Pd2GaAl3 (Fmm2)

This crystal was derived from Cu2InAl3 (Fmm2; itself made from Al2Cu by substitution) by replacing Cu by Pd, then replacing In by Ga.

PBEsol: plane-wave DFT (GPAW), gave the structure
PET-OMat-S: machine-learned potential, relaxed for itself

Computing times, on virtual CPUs of a shared server
Method | k-points | One run
PBEsol (GPAW) | 10×10×10 | 4.4 min on 4 CPUs
PET-OMat-S | n/a | under 1 s on 1 CPU
One run is the wall time to compute the 6-atom cell from scratch, at fixed geometry with those k-points, plus any analysis of its bands, orbitals and charges, which differs between methods.

The density of states is a broadened average over interpolated bands, and can be 20% or more from the value at the Fermi level itself.

Property | PBEsol | PET-OMat-S
Formation energy (eV/atom) | −0.528 | −0.495
Volume per atom (Å³) | 15.98 | 16.57
Bulk modulus (GPa) | n/a | 97
Density of states at E_F (states/eV per atom) | 0.40 | n/a

It has no band gap in PBEsol.

At 0 K, PET-OMat-S finds a vibration that is very soft or unstable.

The crystal is orthorhombic (Fmm2). Its primitive cell in extended XYZ format, in Å:
6
Lattice="6.0156 0.137 0 2.927 3.076 2.6487 3.0886 -2.939 2.6487" pbc="T T T"
Al 8.091 -1.844 2.649
Al 3.934 2.112 2.649
Al 6.962 1.131 2.649
Pd 2.993 0.053 1.324
Pd 9.009 0.19 3.973
Ga 5.105 -0.82 2.649